Relaxed structures: SrPd2In

One point defect at a time was put into SrPd2In: Sr vacancy; Ar interstitial. The perfect cell has 32 atoms. Its lattice was held, and the atoms relaxed.

SrPd2In (P63/mmc), relaxed in r2SCAN:
{"group": "P6_3/mmc", "cell": {"a": 4.619, "c": 10.278}, "sites": [["In", "2a", 0, 0, 0], ["Pd", "4f", "1/3", "2/3", 0.0508], ["Sr", "2d", "1/3", "2/3", 0.75]]}

A neutral Sr vacancy in SrPd2In (P63/mmc), 32-atom cell, relaxed in r2SCAN:
{"group": "P-6m2", "cell": {"a": 9.237, "c": 10.278}, "sites": [["In", "2h", "1/3", "2/3", 0.2604], ["In", "6n", 0.3332, 0.1666, 0.2421], ["Pd", "2g", 0, 0, 0.2812], ["Pd", "2i", "2/3", "1/3", 0.1924], ["Pd", "6n", 0.1688, 0.3376, 0.2035], ["Pd", "6n", 0.5015, 0.003, 0.3021], ["Sr", "1f", "2/3", "1/3", 0.5], ["Sr", "3j", 0.0063, 0.5031, 0], ["Sr", "3k", 0.1608, 0.3217, 0.5]]}

A neutral Sr vacancy in SrPd2In (P63/mmc), 32-atom cell, relaxed in PBEsol:
{"group": "P-6m2", "cell": {"a": 9.171, "c": 10.09}, "sites": [["In", "2g", 0, 0, 0.2664], ["In", "6n", 0.0004, 0.5002, 0.2391], ["Pd", "2h", "1/3", "2/3", 0.188], ["Pd", "2i", "2/3", "1/3", 0.2767], ["Pd", "6n", 0.1685, 0.3371, 0.3045], ["Pd", "6n", 0.3281, 0.1641, 0.2021], ["Sr", "1d", "1/3", "2/3", 0.5], ["Sr", "3j", 0.1617, 0.3235, 0], ["Sr", "3k", 0.3489, 0.1745, 0.5]]}

A neutral Ar interstitial in SrPd2In (P63/mmc), 32-atom cell, relaxed in r2SCAN:
{"group": "P-6m2", "cell": {"a": 9.237, "c": 10.278}, "sites": [["Ar", "1c", "1/3", "2/3", 0], ["In", "2h", "1/3", "2/3", 0.3015], ["In", "6n", 0.3322, 0.1661, 0.2483], ["Pd", "2g", 0, 0, 0.2977], ["Pd", "2i", "2/3", "1/3", 0.2007], ["Pd", "6n", 0.1686, 0.3371, 0.2075], ["Pd", "6n", 0.5013, 0.0026, 0.304], ["Sr", "1a", 0, 0, 0], ["Sr", "1f", "2/3", "1/3", 0.5], ["Sr", "3j", 0.5148, 0.0295, 0], ["Sr", "3k", 0.1572, 0.3145, 0.5]]}

A neutral Ar interstitial in SrPd2In (P63/mmc), 32-atom cell, relaxed in PBEsol:
{"group": "P-6m2", "cell": {"a": 9.171, "c": 10.09}, "sites": [["Ar", "1c", "1/3", "2/3", 0], ["In", "2h", "1/3", "2/3", 0.3031], ["In", "6n", 0.3323, 0.1662, 0.2483], ["Pd", "2g", 0, 0, 0.2982], ["Pd", "2i", "2/3", "1/3", 0.1996], ["Pd", "6n", 0.169, 0.3379, 0.2057], ["Pd", "6n", 0.5014, 0.0028, 0.3068], ["Sr", "1a", 0, 0, 0], ["Sr", "1f", "2/3", "1/3", 0.5], ["Sr", "3j", 0.5141, 0.0282, 0], ["Sr", "3k", 0.1567, 0.3133, 0.5]]}
